Computed properties of ZnIn6SiN8 (Pm)

The starting structure is that of In3GaN4 (P3m1), with Ga replaced by equal parts of Zn and Si in one ordered arrangement.

How was it computed?
Structure relaxed by PBEsol in the program VASP. Also run on that structure: the hybrid HSE06 (VASP). Relaxed separately: the machine-learned potential MACE-MPA-0+D3(BJ).

Computing times, on virtual CPUs of a shared server
Method | k-points | One run
PBEsol (VASP) | 4×7×2 | 5.5 min on 1 CPU
r2SCAN (VASP) | 4×7×2 | 5.2 min on 6 CPUs
HSE06 (VASP) | 2×4×1 | 9.8 min on 2 CPUs
MACE-MPA-0+D3(BJ) | n/a | 1 s on 1 CPU
One run is the wall time to compute the 16-atom cell from scratch, at fixed geometry with those k-points, plus any analysis of its bands, orbitals and charges, which differs between methods.

Where are the atoms?
The crystal is monoclinic, Pm (No. 6), with a = 6.141 Å, b = 3.383 Å, c = 11.069 Å, β = 90.0°. Its sites are N 1a (0.011, 0, 0.9123), 1a (0.000, 0, 0.4411), 1a (0.294, 0, 0.7018), 1a (0.328, 0, 0.1892), 1b (0.500, 1/2, 0.9306), 1b (0.510, 1/2, 0.4478), 1b (0.903, 1/2, 0.7097), 1b (0.831, 1/2, 0.1755); Si 1a (0.023, 0, 0.7527); Zn 1b (0.435, 1/2, 0.7588); In 1a (0.998, 0, 0.2484), 1a (0.334, 0, 0.9958), 1a (0.326, 0, 0.5082), 1b (0.508, 1/2, 0.2513), 1b (0.829, 1/2, 0.9792), 1b (0.836, 1/2, 0.5161).

What does the calculation predict?
Method | Band gap (eV) | Formation energy (eV/atom) | Volume per atom (Å³) | Bulk modulus (GPa)
PBEsol | 0.02 | −0.140 | 14.37 | n/a
HSE06 | 1.12 | n/a | n/a | n/a
MACE-MPA-0+D3(BJ) | n/a | −0.158 | 14.63 | 116

The PBEsol gap is so narrow that the bands may be crossed or inverted. The tight-binding model GFN1-xTB disagrees on the volume per atom, giving 16.41 Å³. Local-orbital WC in the program SIESTA disagrees on the formation energy, giving −0.281 eV/atom.

What is known of its stability?
At 0 K, MACE-MPA-0+D3(BJ) finds no imaginary vibration in a supercell of 32 atoms.